Relaxed structures: VMoN2

Films of VMoN2 with (10-10) faces were cut to different thicknesses. Each has the bulk's composition, and bare surfaces. The in-plane lattice was held at the bulk's, and all atoms relaxed.

The (10-10) surface of VMoN2 (P-3m1), 4.8 Å film, relaxed in PBEsol (VASP):
8
Lattice="2.7824 0 0 0 5.4435 0 0 0 17.016" pbc="T T F"
N 0 4.024 6.675
V 1.391 2.829 7.382
Mo 1.391 5.39 7.388
N 0 1.449 7.967
N 1.391 3.994 9.049
Mo 0 0.054 9.628
V 0 2.614 9.634
N 1.391 1.419 10.341

The (10-10) surface of VMoN2 (P-3m1), 7.2 Å film, relaxed in PBEsol (VASP):
12
Lattice="2.7824 0 0 0 5.4435 0 0 0 19.4256" pbc="T T F"
N 0 3.988 6.684
V 1.391 2.791 7.406
Mo 1.391 5.373 7.361
N 0 1.432 7.999
N 1.391 4.002 8.942
Mo 0 0 9.713
V 0 2.722 9.713
N 1.391 1.442 10.483
N 0 4.011 11.427
V 1.391 2.653 12.02
Mo 1.391 0.071 12.065
N 0 1.456 12.742

The (10-10) surface of VMoN2 (P-3m1), 9.6 Å film, relaxed in PBEsol (VASP):
16
Lattice="2.7824 0 0 0 5.4435 0 0 0 21.8352" pbc="T T F"
N 0 3.986 6.686
V 1.391 2.795 7.413
Mo 1.391 5.361 7.394
N 0 1.428 7.96
N 1.391 3.983 8.944
Mo 0 0.013 9.687
V 0 2.711 9.731
N 1.391 1.416 10.516
N 0 4.027 11.32
V 1.391 2.732 12.104
Mo 1.391 5.431 12.148
N 0 1.461 12.891
N 1.391 4.015 13.875
Mo 0 0.082 14.441
V 0 2.648 14.422
N 1.391 1.457 15.149
